Relaxed structures from a DFT study of P on C's site in C (Fd-3m)

They can include metastable forms and reference structures, such as a clean host or a free molecule. Learned potentials proposed many of the starting structures, and made any amorphous part.

A periodic cell (C279P, charge +1), relaxed in r2SCAN:
280
Lattice="0 -7.1195 10.6792 -7.1195 -10.6792 0 10.6792 0 -7.1195" pbc="T T T"
P 4.005 -10.234 -6.674
C 9.313 -1.366 -6.677
C 4.895 -7.552 -5.783
C 6.676 -5.781 -5.784
C 8.452 -4.008 -5.784
C 8.442 -0.446 -5.783
C 3.031 -9.26 -5.702
C 2.194 -10.231 -4.863
C 4.002 -8.423 -4.863
C 5.786 -6.669 -4.893
C 7.564 -4.894 -4.893
C 5.782 -3.115 -4.894
C 9.342 -3.12 -4.892
C 7.559 -1.338 -4.893
C 3.113 -11.126 -3.992
C 1.317 -9.341 -3.986
C 4.896 -9.342 -3.992
C 6.675 -7.562 -4.004
C 3.112 -7.545 -3.987
C 4.895 -5.78 -4.003
C 6.674 -4.003 -4.005
C 4.893 -2.225 -4.005
C 8.453 -2.225 -4.004
C 6.671 -0.445 -4.003
C 2.222 -12.017 -3.109
C 0.436 -10.233 -3.106
C 4.005 -10.234 -3.108
C 2.222 -8.45 -3.105
C 5.787 -8.451 -3.11
C 0.444 -6.673 -3.113
C 4.004 -6.665 -3.106
C 7.564 -6.674 -3.114
C 2.226 -4.893 -3.114
C 5.785 -4.892 -3.114
C 4.005 -3.115 -3.115
C 7.564 -3.114 -3.115
C 5.785 -1.337 -3.115
C 3.114 -12.906 -2.221
C -2.222 -11.124 -2.227
C 1.332 -11.124 -2.221
C 4.895 -11.124 -2.22
C -0.448 -9.343 -2.221
C 3.114 -9.342 -2.219
C 1.333 -7.561 -2.221
C 4.893 -7.561 -2.221
C -0.445 -5.784 -2.225
C 3.115 -5.781 -2.22
C 6.673 -5.784 -2.226
C 1.335 -4.007 -2.227
C 4.895 -4.004 -2.224
C 8.454 -4.004 -2.226
C 3.116 -2.225 -2.226
C 6.675 -2.225 -2.225
C 2.223 -13.794 -1.335
C 0.444 -12.014 -1.333
C 4.004 -12.013 -1.334
C -1.334 -10.234 -1.334
C 2.223 -10.233 -1.333
C 5.785 -10.233 -1.333
C -3.105 -8.451 -1.339
C 0.444 -8.453 -1.332
C 4.004 -8.453 -1.332
C 7.563 -8.454 -1.337
C -1.333 -6.673 -1.335
C 2.224 -6.673 -1.332
C 5.783 -6.674 -1.335
C 0.446 -4.896 -1.336
C 4.005 -4.894 -1.333
C 7.564 -4.894 -1.337
C 2.227 -3.119 -1.337
C 5.786 -3.115 -1.336
C 4.01 -1.337 -1.337
C 3.114 -14.682 -0.448
C 1.334 -12.904 -0.444
C 4.895 -12.9 -0.448
C -3.992 -11.126 -0.447
C -0.445 -11.123 -0.444
C 3.114 -11.122 -0.445
C -2.221 -9.343 -0.445
C 1.334 -9.343 -0.443
C 4.893 -9.344 -0.444
C -0.444 -7.563 -0.444
C 3.114 -7.563 -0.443
C 6.67 -7.564 -0.448
C -3.986 -7.546 -0.448
C -2.221 -5.781 -0.445
C 1.335 -5.785 -0.443
C 4.894 -5.784 -0.445
C 8.451 -5.784 -0.45
C -0.445 -4.009 -0.446
C 3.117 -4.007 -0.444
C 6.675 -4.005 -0.446
C 1.337 -2.237 -0.446
C 4.899 -2.227 -0.445
C 0.444 -13.794 0.444
C 4.004 -13.785 0.437
C -1.332 -12.015 0.445
C 2.224 -12.012 0.444
C 5.784 -12.012 0.444
C -3.107 -10.234 0.445
C 0.445 -10.233 0.445
C 4.003 -10.233 0.445
C -1.333 -8.453 0.446
C 2.224 -8.454 0.446
C 5.781 -8.455 0.443
C -4.863 -8.423 0.443
C -3.106 -6.665 0.445
C 0.446 -6.675 0.446
C 4.004 -6.674 0.445
C 7.556 -6.675 0.436
C -1.334 -4.895 0.445
C 2.227 -4.897 0.446
C 5.785 -4.896 0.444
C 9.341 -4.892 0.439
C 0.445 -3.122 0.446
C 4.014 -3.123 0.445
C 2.257 -1.366 0.447
C 1.334 -14.682 1.333
C -3.986 -12.922 1.338
C -0.444 -12.904 1.335
C 3.113 -12.899 1.332
C -2.22 -11.125 1.336
C 1.334 -11.122 1.334
C 4.893 -11.123 1.334
C -3.992 -9.342 1.337
C -0.444 -9.343 1.335
C 3.114 -9.344 1.335
C 6.67 -9.346 1.332
C -2.221 -7.561 1.336
C 1.335 -7.564 1.336
C 4.892 -7.565 1.334
C 8.436 -7.567 1.316
C -0.444 -5.785 1.335
C 3.115 -5.786 1.336
C 6.671 -5.785 1.332
C 10.232 -5.783 1.322
C 1.337 -4.01 1.336
C 4.898 -4.009 1.335
C -0.447 -2.237 1.337
C -5.701 -11.208 1.419
C 4.007 -15.542 2.193
C -1.334 -13.795 2.224
C 2.222 -13.789 2.222
C -3.105 -12.017 2.228
C 0.444 -12.011 2.224
C 4.003 -12.011 2.223
C -1.332 -10.233 2.226
C 2.224 -10.234 2.225
C 5.782 -10.235 2.224
C -3.11 -8.451 2.227
C 0.445 -8.454 2.225
C 4.003 -8.455 2.224
C 7.554 -8.458 2.221
C -1.333 -6.673 2.226
C 2.225 -6.675 2.225
C 5.782 -6.675 2.223
C 9.313 -6.677 2.193
C 0.445 -4.897 2.226
C 4.006 -4.898 2.226
C 7.56 -4.892 2.222
C 2.229 -3.125 2.229
C -6.672 -12.045 2.256
C -4.863 -10.237 2.256
C 1.322 -16.462 3.113
C -0.448 -14.682 3.114
C 3.112 -14.671 3.113
C -5.782 -12.923 3.133
C -2.221 -12.905 3.117
C 1.332 -12.899 3.114
C 4.894 -12.899 3.113
C -3.986 -11.126 3.133
C -0.444 -11.123 3.115
C 3.114 -11.123 3.114
C 6.67 -11.127 3.114
C 8.436 -9.362 3.112
C -2.221 -9.343 3.117
C 1.335 -9.343 3.114
C 4.893 -9.344 3.114
C -0.444 -7.564 3.115
C 3.114 -7.565 3.114
C 6.669 -7.565 3.113
C -2.225 -5.785 3.115
C 1.336 -5.786 3.115
C 4.894 -5.786 3.115
C -0.445 -4.009 3.117
C 3.117 -4.009 3.117
C -1.337 -15.573 4.003
C 2.193 -15.543 4.007
C -3.113 -13.795 4.005
C 0.436 -13.785 4.004
C 4.004 -13.786 4.004
C -4.892 -12.017 4.013
C -1.334 -12.012 4.006
C 2.223 -12.011 4.004
C 5.783 -12.013 4.005
C -3.106 -10.234 4.014
C 0.446 -10.233 4.004
C 4.004 -10.234 4.004
C 7.555 -10.243 4.004
C -1.333 -8.453 4.005
C 2.225 -8.454 4.004
C 5.782 -8.456 4.004
C 0.446 -6.675 4.004
C 4.004 -6.676 4.004
C 7.557 -6.675 4.004
C -1.336 -4.897 4.005
C 2.226 -4.898 4.006
C 0.445 -3.124 4.013
C -0.45 -16.463 4.894
C -2.225 -14.684 4.895
C 1.316 -14.665 4.897
C -4.002 -12.906 4.897
C -0.448 -12.9 4.894
C 3.113 -12.898 4.895
C -2.221 -11.124 4.898
C 1.334 -11.123 4.893
C 4.893 -11.123 4.894
C -4.004 -9.344 4.897
C -0.444 -9.344 4.893
C 3.115 -9.344 4.893
C 6.67 -9.347 4.894
C -2.225 -7.564 4.893
C 1.335 -7.564 4.893
C 4.894 -7.564 4.893
C -0.445 -5.786 4.894
C 3.115 -5.786 4.894
C 1.336 -4.009 4.897
C -3.114 -15.574 5.782
C 0.436 -15.571 5.787
C -4.894 -13.794 5.784
C -1.337 -13.793 5.784
C 2.221 -13.784 5.788
C -3.114 -12.014 5.786
C 0.444 -12.013 5.783
C 4.004 -12.011 5.786
C -1.333 -10.235 5.784
C 2.226 -10.234 5.782
C 0.446 -8.456 5.782
C 4.006 -8.455 5.782
C -1.336 -6.674 5.782
C 2.226 -6.676 5.782
C 5.784 -6.675 5.784
C 0.445 -4.896 5.784
C -2.222 -16.463 6.67
C -4.002 -14.682 6.671
C -0.448 -14.681 6.676
C -2.224 -12.903 6.674
C 1.332 -12.9 6.676
C -4.005 -11.124 6.674
C -0.445 -11.127 6.671
C 3.114 -11.122 6.674
C -2.227 -9.346 6.671
C 1.335 -9.347 6.67
C -0.446 -7.565 6.669
C 3.117 -7.565 6.67
C 1.336 -5.784 6.669
C -3.106 -17.354 7.555
C -4.891 -15.571 7.555
C -1.335 -15.573 7.564
C -3.113 -13.792 7.563
C -1.335 -12.015 7.563
C -3.116 -10.235 7.562
C 0.445 -10.242 7.556
C -1.338 -8.457 7.554
C 2.227 -8.457 7.559
C 0.445 -6.674 7.557
C -3.986 -16.462 8.436
C -5.782 -14.665 8.436
C -0.447 -9.362 8.436
C 1.336 -7.565 8.442
C -2.221 -14.681 8.452
C -4.003 -12.9 8.451
C -2.227 -11.127 8.452
C -4.864 -17.351 9.313
C -4.892 -13.784 9.341
C -3.115 -12.014 9.343
C -1.338 -10.243 9.341
C 0.443 -8.485 9.313
C -5.701 -16.379 10.15
C -0.529 -7.647 10.15

A periodic cell (C279P, atomic moments summing to 0.4 μB), relaxed in r2SCAN:
280
Lattice="0 -7.1195 10.6792 -7.1195 -10.6792 0 10.6792 0 -7.1195" pbc="T T T"
P 4.008 -10.212 -6.673
C 9.316 -1.373 -6.679
C 4.894 -7.55 -5.785
C 6.675 -5.78 -5.785
C 8.453 -4.009 -5.784
C 8.445 -0.446 -5.784
C 3.026 -9.252 -5.7
C 2.193 -10.228 -4.865
C 3.999 -8.423 -4.864
C 5.784 -6.668 -4.894
C 7.564 -4.895 -4.894
C 5.783 -3.114 -4.894
C 9.343 -3.122 -4.892
C 7.561 -1.337 -4.893
C 3.115 -11.125 -3.995
C 1.318 -9.341 -3.987
C 4.891 -9.344 -4
C 6.673 -7.565 -4.005
C 3.111 -7.538 -3.984
C 4.894 -5.778 -4.003
C 6.675 -4.004 -4.004
C 4.894 -2.224 -4.004
C 8.455 -2.227 -4.005
C 6.672 -0.445 -4.003
C 2.223 -12.016 -3.111
C 0.437 -10.233 -3.106
C 4.003 -10.234 -3.111
C 5.784 -8.453 -3.114
C 2.221 -8.447 -3.106
C 0.445 -6.672 -3.114
C 4.002 -6.662 -3.104
C 7.564 -6.675 -3.116
C 2.225 -4.892 -3.113
C 5.785 -4.893 -3.114
C 4.004 -3.114 -3.114
C 7.565 -3.115 -3.115
C 5.785 -1.335 -3.114
C 3.115 -12.906 -2.222
C -2.222 -11.124 -2.225
C 1.334 -11.123 -2.221
C 4.894 -11.124 -2.224
C -0.448 -9.342 -2.22
C 3.113 -9.342 -2.222
C 1.333 -7.56 -2.22
C 4.892 -7.561 -2.223
C -0.444 -5.784 -2.225
C 3.115 -5.778 -2.218
C 6.674 -5.784 -2.226
C 1.335 -4.007 -2.225
C 4.895 -4.003 -2.223
C 8.455 -4.005 -2.225
C 3.115 -2.226 -2.223
C 6.676 -2.224 -2.225
C 2.225 -13.795 -1.335
C 0.445 -12.015 -1.333
C 4.005 -12.01 -1.337
C -1.335 -10.233 -1.333
C 2.224 -10.233 -1.333
C 5.783 -10.233 -1.335
C 0.444 -8.453 -1.331
C 4.004 -8.452 -1.334
C 7.563 -8.455 -1.337
C -3.106 -8.447 -1.338
C -1.332 -6.672 -1.335
C 2.225 -6.672 -1.332
C 5.782 -6.674 -1.337
C 0.446 -4.898 -1.334
C 4.006 -4.892 -1.331
C 7.565 -4.895 -1.336
C 2.228 -3.121 -1.335
C 5.787 -3.115 -1.335
C 4.009 -1.336 -1.335
C 4.894 -12.898 -0.451
C 6.669 -7.565 -0.45
C 3.116 -14.683 -0.448
C 1.335 -12.904 -0.444
C -3.994 -11.124 -0.444
C -0.444 -11.124 -0.443
C 3.114 -11.122 -0.445
C -2.222 -9.342 -0.445
C 1.334 -9.342 -0.444
C 4.893 -9.343 -0.445
C -0.444 -7.563 -0.443
C 3.114 -7.563 -0.443
C -3.983 -7.537 -0.448
C -2.219 -5.779 -0.445
C 1.336 -5.785 -0.443
C 4.895 -5.786 -0.444
C 8.454 -5.785 -0.448
C -0.445 -4.01 -0.446
C 3.119 -4.008 -0.442
C 6.676 -4.006 -0.445
C 1.337 -2.24 -0.445
C 4.899 -2.227 -0.444
C 0.446 -13.795 0.446
C 4.007 -13.782 0.434
C -1.332 -12.015 0.446
C 2.224 -12.012 0.444
C 5.784 -12.01 0.442
C -3.109 -10.235 0.445
C 0.446 -10.233 0.446
C 4.004 -10.233 0.444
C -1.333 -8.453 0.446
C 2.225 -8.454 0.446
C 5.782 -8.455 0.443
C -4.863 -8.422 0.438
C -3.105 -6.663 0.443
C 0.446 -6.674 0.446
C 4.005 -6.677 0.446
C 7.557 -6.678 0.436
C -1.332 -4.895 0.445
C 2.227 -4.898 0.448
C 5.788 -4.898 0.445
C 9.344 -4.895 0.442
C 0.447 -3.123 0.446
C 4.016 -3.127 0.447
C 2.255 -1.373 0.452
C 1.336 -14.685 1.335
C -3.985 -12.925 1.337
C -0.443 -12.905 1.336
C 3.114 -12.898 1.332
C -2.22 -11.126 1.337
C 1.334 -11.123 1.335
C 4.892 -11.122 1.333
C -3.999 -9.344 1.333
C -0.443 -9.343 1.336
C 3.114 -9.343 1.335
C 6.67 -9.347 1.333
C -2.222 -7.562 1.334
C 1.335 -7.565 1.336
C 4.893 -7.566 1.335
C 8.437 -7.57 1.317
C -0.443 -5.786 1.336
C 3.116 -5.787 1.336
C 6.674 -5.788 1.334
C 10.237 -5.785 1.328
C 1.338 -4.013 1.339
C 4.901 -4.012 1.335
C -0.445 -2.241 1.337
C -5.702 -11.228 1.418
C 4.011 -15.542 2.191
C -1.332 -13.798 2.225
C 2.224 -13.787 2.223
C -3.106 -12.019 2.229
C 0.445 -12.012 2.224
C 4.003 -12.011 2.223
C -4.87 -10.242 2.249
C -1.333 -10.234 2.225
C 2.224 -10.233 2.224
C 5.781 -10.236 2.223
C -3.113 -8.453 2.226
C 0.446 -8.454 2.226
C 4.004 -8.455 2.225
C 7.556 -8.46 2.221
C -1.334 -6.676 2.226
C 2.226 -6.677 2.226
C 5.784 -6.678 2.225
C 9.32 -6.682 2.2
C 0.447 -4.9 2.227
C 4.007 -4.899 2.226
C 7.563 -4.895 2.224
C 2.23 -3.127 2.231
C -6.669 -12.055 2.255
C 1.329 -16.465 3.116
C -0.446 -14.683 3.115
C 3.113 -14.67 3.113
C -5.784 -12.926 3.135
C -2.222 -12.906 3.116
C 1.333 -12.898 3.115
C 4.893 -12.899 3.113
C -3.987 -11.13 3.133
C -0.445 -11.123 3.115
C 3.113 -11.122 3.114
C 6.669 -11.128 3.114
C 8.436 -9.366 3.114
C -2.223 -9.344 3.116
C 1.335 -9.344 3.115
C 4.892 -9.346 3.114
C -0.444 -7.565 3.115
C 3.115 -7.566 3.115
C 6.671 -7.567 3.114
C -2.226 -5.786 3.115
C 1.336 -5.787 3.116
C 4.895 -5.787 3.115
C -0.444 -4.011 3.118
C 3.118 -4.012 3.118
C -1.336 -15.574 4.004
C 2.192 -15.542 4.01
C -3.114 -13.796 4.006
C 0.435 -13.783 4.006
C 4.003 -13.782 4.004
C -4.891 -12.019 4.012
C -1.336 -12.011 4.005
C 2.224 -12.01 4.004
C 5.782 -12.013 4.004
C -3.108 -10.235 4.012
C 0.445 -10.234 4.005
C 4.003 -10.233 4.004
C 7.554 -10.246 4.004
C -1.335 -8.454 4.004
C 2.225 -8.455 4.004
C 5.782 -8.456 4.004
C 0.446 -6.677 4.005
C 4.005 -6.676 4.005
C 7.56 -6.677 4.005
C -1.335 -4.897 4.005
C 2.226 -4.899 4.007
C 0.446 -3.128 4.016
C -0.447 -16.463 4.895
C -2.224 -14.684 4.894
C 1.313 -14.658 4.896
C -4.003 -12.905 4.897
C -0.45 -12.898 4.894
C 3.113 -12.897 4.896
C -2.223 -11.124 4.897
C 1.333 -11.121 4.894
C 4.893 -11.122 4.895
C -4.006 -9.343 4.895
C -0.445 -9.344 4.894
C 3.115 -9.344 4.894
C 6.67 -9.347 4.895
C -2.226 -7.565 4.893
C 1.335 -7.565 4.894
C 4.894 -7.566 4.894
C -0.445 -5.787 4.894
C 3.116 -5.786 4.895
C 1.335 -4.011 4.9
C -3.113 -15.574 5.782
C 0.436 -15.567 5.788
C -4.894 -13.795 5.785
C -1.337 -13.792 5.785
C 2.22 -13.781 5.789
C -3.115 -12.014 5.786
C 0.442 -12.011 5.783
C 4.004 -12.01 5.786
C -1.334 -10.236 5.784
C 2.225 -10.234 5.784
C 0.445 -8.455 5.782
C 4.005 -8.456 5.784
C -1.335 -6.676 5.783
C 2.226 -6.676 5.784
C 5.785 -6.675 5.783
C 0.445 -4.897 5.785
C -2.221 -16.462 6.671
C -4.003 -14.681 6.671
C -0.448 -14.68 6.676
C -2.226 -12.903 6.674
C 1.333 -12.899 6.676
C -4.006 -11.123 6.673
C -0.445 -11.128 6.67
C 3.114 -11.121 6.676
C -2.227 -9.346 6.671
C 1.335 -9.346 6.672
C -0.446 -7.567 6.67
C 3.116 -7.564 6.672
C 1.336 -5.785 6.673
C -3.106 -17.353 7.556
C -4.891 -15.568 7.556
C -1.334 -15.572 7.565
C -3.115 -13.792 7.564
C -1.335 -12.016 7.562
C -3.117 -10.235 7.562
C 0.446 -10.245 7.556
C -1.338 -8.46 7.556
C 2.227 -8.456 7.562
C 0.447 -6.676 7.56
C -3.987 -16.461 8.438
C -5.782 -14.658 8.432
C -0.445 -9.364 8.436
C 1.336 -7.565 8.445
C -2.221 -14.68 8.453
C -4.004 -12.9 8.451
C -2.227 -11.128 8.451
C -4.863 -17.347 9.314
C -4.891 -13.782 9.339
C -3.115 -12.013 9.342
C -1.338 -10.244 9.34
C 0.442 -8.493 9.316
C -5.698 -16.37 10.146
C -0.526 -7.664 10.155

A periodic cell (C127P, charge +1), relaxed in HSE06:
128
Lattice="7.1195 -7.1195 0 7.1195 0 7.1195 0 -7.1195 7.1195" pbc="T T T"
C 4.881 -3.99 1.333
C 3.129 -2.238 1.336
C 6.585 -5.697 1.424
C 1.425 -0.534 1.424
C 3.998 -4.892 2.225
C 2.225 -3.12 2.226
C 7.564 -8.484 2.253
C 5.753 -6.674 2.255
C 6.675 -7.565 3.125
C 4.881 -5.783 3.128
C 8.455 -5.784 3.124
C 3.116 -4.005 3.114
C 6.675 -3.99 3.128
C 1.337 -2.238 3.128
C 4.896 -2.224 3.114
C 3.129 -0.446 3.128
C 7.563 -10.234 4.003
C 5.781 -8.455 4.007
C 9.345 -8.456 4.01
C 4.004 -6.675 4.003
C 7.563 -6.674 4.011
C 2.225 -4.892 3.998
C 5.782 -4.893 4.009
C 4.004 -3.114 4.004
C 6.676 -9.342 4.894
C 4.896 -7.564 4.895
C 8.455 -7.565 4.897
C 3.13 -5.783 4.878
C 6.674 -5.783 4.897
C 10.233 -5.785 4.894
C 1.336 -3.99 4.88
C 4.896 -4.005 4.895
C 8.455 -4.005 4.895
C 3.116 -2.224 4.895
C 6.675 -2.238 4.878
C 4.881 -0.445 4.88
C 7.565 -11.984 5.754
C 5.782 -10.229 5.781
C 9.344 -10.228 5.782
C 4.007 -8.456 5.783
C 7.563 -8.453 5.785
C 11.118 -8.455 5.783
C 2.254 -6.671 5.753
C 5.785 -6.675 5.785
C 9.341 -6.674 5.785
C 4.008 -4.893 5.782
C 7.564 -4.895 5.785
C 5.782 -3.119 5.782
C 1.425 -5.694 6.583
C 6.586 -0.533 6.585
C 6.673 -11.113 6.672
C 4.896 -9.343 6.674
C 8.455 -9.341 6.673
C 3.125 -7.565 6.673
C 6.676 -7.564 6.674
C 10.231 -7.564 6.673
C 4.899 -5.783 6.673
C 8.454 -5.785 6.675
C 12.004 -5.782 6.673
C 3.13 -3.989 6.672
C 6.674 -4.007 6.673
C 10.234 -4.005 6.674
C 4.881 -2.24 6.673
C 8.455 -2.234 6.673
P 7.564 -13.793 7.563
C 5.755 -11.984 7.565
C 9.373 -11.983 7.56
C 4.003 -10.233 7.564
C 7.563 -10.228 7.563
C 11.122 -10.233 7.565
C 2.254 -8.484 7.566
C 5.784 -8.453 7.563
C 9.342 -8.453 7.564
C 12.872 -8.484 7.562
C 4.01 -6.674 7.563
C 7.563 -6.674 7.564
C 11.117 -6.674 7.563
C 5.785 -4.896 7.564
C 9.342 -4.895 7.563
C 7.563 -3.121 7.563
C 8.456 -11.114 8.454
C 6.674 -9.341 8.453
C 10.233 -9.342 8.454
C 4.898 -7.564 8.454
C 8.454 -7.564 8.453
C 12.004 -7.565 8.454
C 3.126 -5.783 8.454
C 6.676 -5.785 8.454
C 10.232 -5.783 8.453
C 4.896 -4.006 8.453
C 8.455 -4.007 8.454
C 6.674 -2.236 8.454
C 11.126 -12.012 9.345
C 5.782 -10.229 9.344
C 9.344 -10.23 9.345
C 12.901 -10.237 9.345
C 4.01 -8.455 9.345
C 7.563 -8.453 9.341
C 11.119 -8.455 9.345
C 5.785 -6.674 9.342
C 9.342 -6.674 9.341
C 7.563 -4.895 9.343
C 9.373 -13.796 9.373
C 7.561 -11.984 9.373
C 10.235 -11.124 10.234
C 8.454 -9.342 10.232
C 12.014 -9.345 10.234
C 6.675 -7.564 10.231
C 10.233 -7.564 10.232
C 4.896 -5.784 10.232
C 8.455 -5.784 10.23
C 6.675 -4.005 10.232
C 11.123 -13.793 11.123
C 9.344 -12.013 11.127
C 12.901 -12.012 11.119
C 7.564 -10.234 11.123
C 11.122 -10.234 11.124
C 5.782 -8.455 11.118
C 9.344 -8.456 11.12
C 7.563 -6.673 11.118
C 12.014 -11.123 12.013
C 10.235 -9.344 12.014
C 8.456 -7.565 12.003
C 6.673 -5.782 12.003
C 12.873 -13.795 12.874
C 11.118 -12.013 12.901
C 9.344 -10.237 12.903
C 7.56 -8.483 12.873

A periodic cell (C127P, net moment 1 μB), relaxed in HSE06:
128
Lattice="7.1195 -7.1195 0 7.1195 0 7.1195 0 -7.1195 7.1195" pbc="T T T"
C 4.874 -3.983 1.329
C 3.135 -2.244 1.33
C 6.576 -5.679 1.404
C 1.44 -0.546 1.4
C 7.573 -8.48 2.24
C 5.756 -6.662 2.243
C 3.996 -4.89 2.223
C 2.228 -3.122 2.224
C 6.679 -7.56 3.106
C 4.877 -5.781 3.124
C 8.451 -5.787 3.108
C 3.114 -4.005 3.114
C 6.672 -3.987 3.123
C 1.339 -2.241 3.123
C 4.896 -2.224 3.114
C 3.13 -0.447 3.122
C 7.567 -10.234 4.003
C 5.786 -8.451 3.999
C 9.345 -8.457 4.005
C 4.003 -6.671 4.004
C 7.563 -6.673 4
C 2.225 -4.892 4.003
C 5.78 -4.892 4.005
C 4.003 -3.115 4.004
C 6.677 -9.341 4.891
C 4.898 -7.562 4.891
C 8.455 -7.564 4.891
C 3.13 -5.782 4.885
C 6.675 -5.784 4.891
C 10.232 -5.785 4.891
C 1.339 -3.987 4.884
C 4.896 -4.005 4.894
C 8.453 -4.007 4.891
C 3.114 -2.224 4.894
C 6.672 -2.242 4.884
C 4.877 -0.448 4.883
C 7.573 -11.987 5.768
C 5.784 -10.228 5.781
C 9.347 -10.227 5.784
C 4.009 -8.453 5.781
C 7.564 -8.451 5.781
C 11.115 -8.458 5.785
C 2.253 -6.663 5.767
C 5.786 -6.673 5.782
C 9.341 -6.675 5.782
C 4.01 -4.89 5.784
C 7.563 -4.896 5.782
C 5.778 -3.122 5.784
C 1.439 -5.683 6.609
C 6.575 -0.548 6.603
C 6.674 -11.111 6.674
C 4.897 -9.342 6.672
C 8.456 -9.339 6.673
C 3.129 -7.565 6.674
C 6.676 -7.562 6.672
C 10.23 -7.564 6.674
C 4.9 -5.783 6.673
C 8.454 -5.786 6.673
C 12.002 -5.784 6.675
C 3.135 -3.985 6.679
C 6.674 -4.009 6.674
C 10.233 -4.007 6.673
C 4.874 -2.246 6.678
C 8.456 -2.239 6.674
P 7.552 -13.796 7.565
C 5.748 -11.976 7.566
C 9.38 -11.977 7.562
C 4.003 -10.234 7.563
C 7.564 -10.224 7.563
C 11.123 -10.233 7.564
C 2.262 -8.49 7.565
C 5.785 -8.452 7.562
C 9.341 -8.452 7.564
C 12.867 -8.49 7.561
C 4.012 -6.674 7.564
C 7.563 -6.674 7.564
C 11.114 -6.674 7.563
C 5.785 -4.896 7.565
C 9.341 -4.896 7.563
C 7.564 -3.124 7.563
C 8.456 -11.109 8.453
C 6.674 -9.339 8.453
C 10.233 -9.341 8.455
C 4.9 -7.565 8.454
C 8.454 -7.563 8.455
C 12.002 -7.564 8.452
C 3.129 -5.783 8.452
C 6.676 -5.785 8.455
C 10.231 -5.784 8.453
C 4.897 -4.006 8.454
C 8.456 -4.009 8.454
C 6.674 -2.237 8.452
C 11.128 -12.014 9.346
C 5.778 -10.226 9.343
C 9.342 -10.228 9.346
C 12.904 -10.239 9.345
C 4.01 -8.459 9.343
C 7.562 -8.452 9.345
C 11.118 -8.452 9.346
C 5.786 -6.675 9.346
C 9.341 -6.673 9.345
C 7.564 -4.897 9.346
C 9.374 -13.804 9.361
C 7.552 -11.982 9.362
C 10.235 -11.124 10.233
C 8.454 -9.34 10.236
C 12.015 -9.343 10.232
C 6.675 -7.564 10.237
C 10.232 -7.562 10.236
C 4.898 -5.785 10.236
C 8.455 -5.785 10.236
C 6.676 -4.007 10.236
C 11.122 -13.797 11.123
C 9.341 -12.016 11.119
C 12.905 -12.016 11.128
C 7.559 -10.234 11.123
C 11.123 -10.233 11.123
C 5.78 -8.457 11.122
C 9.341 -8.452 11.127
C 7.563 -6.674 11.128
C 12.015 -11.124 12.014
C 10.235 -9.344 12.015
C 8.451 -7.561 12.019
C 6.678 -5.788 12.021
C 12.874 -13.805 12.883
C 11.118 -12.015 12.901
C 9.342 -10.24 12.901
C 7.551 -8.484 12.884

A periodic cell (C127P, charge -1, net moment 2 μB), relaxed in HSE06:
128
Lattice="7.1195 -7.1195 0 7.1195 0 7.1195 0 -7.1195 7.1195" pbc="T T T"
C 4.879 -3.978 1.338
C 3.124 -2.238 1.329
C 1.416 -0.529 1.402
C 6.599 -5.65 1.453
C 7.567 -8.471 2.237
C 4.001 -4.888 2.229
C 2.222 -3.119 2.226
C 5.767 -6.651 2.252
C 6.679 -7.554 3.112
C 4.879 -5.775 3.135
C 8.452 -5.778 3.121
C 3.113 -4.004 3.113
C 6.678 -3.978 3.136
C 1.334 -2.239 3.125
C 4.895 -2.223 3.112
C 3.121 -0.443 3.122
C 7.565 -10.234 4.004
C 9.342 -8.457 4.007
C 5.785 -8.449 4.003
C 4.002 -6.669 4.007
C 7.563 -6.67 4.006
C 2.222 -4.891 4.001
C 5.779 -4.887 4.011
C 4.003 -3.114 4.004
C 6.675 -9.341 4.894
C 4.896 -7.562 4.894
C 8.455 -7.562 4.894
C 3.121 -5.785 4.886
C 6.675 -5.781 4.895
C 10.238 -5.786 4.896
C 1.334 -3.989 4.883
C 4.895 -4.006 4.896
C 8.456 -4.007 4.893
C 6.678 -2.25 4.871
C 3.113 -2.224 4.895
C 4.879 -0.454 4.873
C 7.567 -11.997 5.77
C 5.786 -10.23 5.787
C 9.342 -10.229 5.782
C 4.004 -8.452 5.783
C 7.565 -8.452 5.783
C 11.12 -8.46 5.779
C 2.241 -6.666 5.767
C 5.784 -6.671 5.784
C 9.347 -6.675 5.785
C 4.003 -4.892 5.784
C 7.563 -4.896 5.783
C 5.779 -3.124 5.778
C 1.416 -5.7 6.605
C 6.599 -0.578 6.555
C 6.677 -11.115 6.683
C 4.895 -9.342 6.674
C 8.457 -9.339 6.675
C 3.116 -7.563 6.676
C 6.676 -7.562 6.674
C 10.24 -7.564 6.675
C 4.895 -5.783 6.674
C 8.457 -5.785 6.673
C 12.027 -5.792 6.682
C 3.124 -3.991 6.679
C 6.674 -4.009 6.672
C 10.239 -4.009 6.674
C 4.879 -2.25 6.67
C 8.454 -2.241 6.666
C 12.883 -8.49 7.544
P 7.477 -13.794 7.564
C 5.764 -11.977 7.583
C 9.364 -11.988 7.559
C 4.003 -10.231 7.567
C 7.564 -10.225 7.567
C 11.122 -10.236 7.561
C 2.245 -8.479 7.569
C 5.784 -8.452 7.564
C 9.347 -8.451 7.564
C 4.002 -6.674 7.563
C 7.564 -6.674 7.564
C 11.128 -6.674 7.564
C 5.784 -4.896 7.563
C 9.347 -4.897 7.563
C 7.564 -3.123 7.56
C 12.027 -7.556 8.445
C 6.677 -2.233 8.444
C 8.454 -11.106 8.461
C 6.674 -9.339 8.455
C 10.239 -9.339 8.453
C 4.896 -7.565 8.453
C 8.457 -7.563 8.454
C 3.117 -5.785 8.451
C 6.676 -5.786 8.454
C 10.24 -5.784 8.452
C 4.895 -4.006 8.453
C 8.456 -4.009 8.452
C 11.124 -12.016 9.344
C 5.779 -10.224 9.349
C 9.345 -10.226 9.345
C 12.906 -10.238 9.34
C 4.003 -8.455 9.343
C 7.563 -8.453 9.344
C 11.129 -8.448 9.341
C 5.784 -6.676 9.343
C 9.347 -6.672 9.342
C 7.565 -4.896 9.344
C 9.361 -13.801 9.36
C 7.554 -11.961 9.391
C 10.236 -11.123 10.233
C 8.456 -9.341 10.234
C 12.02 -9.342 10.23
C 6.675 -7.567 10.232
C 10.238 -7.562 10.231
C 4.896 -5.786 10.234
C 8.455 -5.786 10.233
C 6.675 -4.007 10.233
C 11.122 -13.799 11.12
C 9.345 -12.014 11.126
C 12.905 -12.018 11.124
C 7.559 -10.234 11.123
C 11.127 -10.233 11.123
C 5.779 -8.461 11.115
C 9.345 -8.454 11.121
C 7.563 -6.678 11.122
C 12.019 -11.126 12.016
C 10.236 -9.345 12.015
C 8.452 -7.571 12.006
C 6.679 -5.794 12.015
C 12.886 -13.817 12.876
C 11.129 -12.02 12.906
C 9.345 -10.242 12.902
C 7.554 -8.507 12.856
